Relaxed structures: Bi2Te2S

In Bi2Te2S, every Bi atom was replaced by Y or In. Each began in the structure of Bi2Te2S, and the atoms and the lattice relaxed within its symmetry.

Bi2Te2S (R-3m), relaxed in PBEsol+D3(BJ) (GPAW):
{"group": "R-3m", "cell": {"a": 4.183, "c": 28.54}, "sites": [["Bi", "6c", 0, 0, 0.3922], ["S", "3a", 0, 0, 0], ["Te", "6c", 0, 0, 0.2117]]}

Y2Te2S (R-3m), relaxed in r2SCAN+rVV10 (VASP):
{"group": "R-3m", "cell": {"a": 4.183, "c": 30.191}, "sites": [["S", "3a", 0, 0, 0], ["Te", "6c", 0, 0, 0.221], ["Y", "6c", 0, 0, 0.3895]]}

Y2Te2S (R-3m), relaxed in LDA (CP2K):
{"group": "R-3m", "cell": {"a": 4.064, "c": 29.35}, "sites": [["S", "3a", 0, 0, 0], ["Te", "6c", 0, 0, 0.219], ["Y", "6c", 0, 0, 0.3888]]}

In2Te2S (R-3m), unstable to distortion according to a learned potential, relaxed in PBE+D3(BJ) (VASP):
{"group": "R-3m", "cell": {"a": 4.073, "c": 28.518}, "sites": [["In", "6c", 0, 0, 0.3923], ["S", "3a", 0, 0, 0], ["Te", "6c", 0, 0, 0.2171]]}

In2Te2S (R-3m), unstable to distortion according to a learned potential, relaxed in PBEsol+D3(BJ) (GPAW):
{"group": "R-3m", "cell": {"a": 3.987, "c": 27.679}, "sites": [["In", "6c", 0, 0, 0.3924], ["S", "3a", 0, 0, 0], ["Te", "6c", 0, 0, 0.2146]]}

In2Te2S (R-3m), unstable to distortion according to a learned potential, relaxed in LDA (CP2K):
{"group": "R-3m", "cell": {"a": 4.027, "c": 28.596}, "sites": [["In", "6c", 0, 0, 0.3912], ["S", "3a", 0, 0, 0], ["Te", "6c", 0, 0, 0.2187]]}

Y2Te2S (R-3m), held on the lattice of Bi2Te2S, relaxed in PBE+D3(BJ) (VASP):
{"group": "R-3m", "cell": {"a": 4.247, "c": 29.384}, "sites": [["S", "3a", 0, 0, 0], ["Te", "6c", 0, 0, 0.2206], ["Y", "6c", 0, 0, 0.3893]]}

Y2Te2S (R-3m), held on the lattice of Bi2Te2S, relaxed in LDA (CP2K):
{"group": "R-3m", "cell": {"a": 4.227, "c": 29.226}, "sites": [["S", "3a", 0, 0, 0], ["Te", "6c", 0, 0, 0.2225], ["Y", "6c", 0, 0, 0.3882]]}
